Monoclinic Nb2S3O from first principles

Nb2S3O was derived from NbSe2 (R3m) by replacing Se by O, then replacing 75% of the O by S in an ordered pattern.

Method
r2SCAN+D3(BJ): meta-GGA DFT (our DFT code), gave the structure
rVV10: plane-wave DFT (our DFT code), relaxed for itself
TM: meta-GGA DFT (VASP), at the r2SCAN+D3(BJ) geometry

Computing times, on virtual CPUs of a shared AMD EPYC server
Method | k-points | One run
r2SCAN+D3(BJ) (our DFT code) | 19×12×11 | 3.4 min on 2 CPUs
rVV10 (our DFT code) | 19×12×11 | 3.6 min on 1 CPU
TM (VASP) | 19×12×11 | not given
r2SCAN (our DFT code) | 19×12×11 | 1.7 min on 2 CPUs
HSE06+D3(BJ) (our DFT code) | 15×10×9 | 92 s on 12 CPUs
PBEsol+DMFT (w2dynamics) | 10×6×6 | not given
One run is the wall time to compute the 6-atom cell from scratch, at fixed geometry with those k-points, plus any analysis of its bands, orbitals and charges, which differs between methods. DMFT's k-points and times are for primitive cells, which can have fewer atoms, and one run covers its bands and all the iterations of its loop.

The formation energy's elemental references include the S8 molecule. TM is Tao and Mo's meta-GGA, which comes from an expansion of the density matrix. The density of states is a broadened average over interpolated bands, and can be 20% or more from the value at the Fermi level itself. The k-mesh alone changes the proportions of a cell here by 1.6%, so axial ratios and single lattice constants are uncertain by about that much.

Structure
data_Nb2S3O
_symmetry_space_group_name_H-M 'Pm'
_symmetry_Int_Tables_number 6
_cell_length_a 5.588
_cell_length_b 3.254
_cell_length_c 6.303
_cell_angle_alpha 90
_cell_angle_beta 104.75
_cell_angle_gamma 90
loop_
_atom_site_label
_atom_site_fract_x
_atom_site_fract_y
_atom_site_fract_z
S1 0.2435 0.5 0.2666
S2 0.7455 0 0.2331
S3 0.5904 0 0.7299
O1 0.0956 0.5 0.8182
Nb1 0.0194 0 0.9807
Nb2 0.4769 0.5 0.9857

Properties
Property | r2SCAN+D3(BJ) | rVV10 | TM
Formation energy (eV/atom) | −1.559 | −1.463 | n/a
Volume per atom (Å³) | 18.47 | 18.90 | n/a
Bulk modulus (GPa) | n/a | 51 | n/a
Density of states within 0.4 eV of E_F (states/eV per atom) | 0.43 | 0.51 | 0.49
Shear modulus (GPa) | n/a | 26 | n/a

It has no band gap in r2SCAN+D3(BJ), and the states at the Fermi level are mainly Nb d. Dynamical mean-field theory (PBEsol+DMFT in w2dynamics; U = 3.1 eV and J = 0.48 eV on Nb d; a static U of 8 eV on O p and 3 eV on S p) describes the paramagnet at 600 K. Such results depend on U and J, and some true Mott insulators stay metals. The paramagnet is a Fermi liquid. It has a mass enhancement of 1.1 and no large unscreened d moment.

Stability
At 0 K, r2SCAN+D3(BJ) finds no imaginary vibration at the zone centre.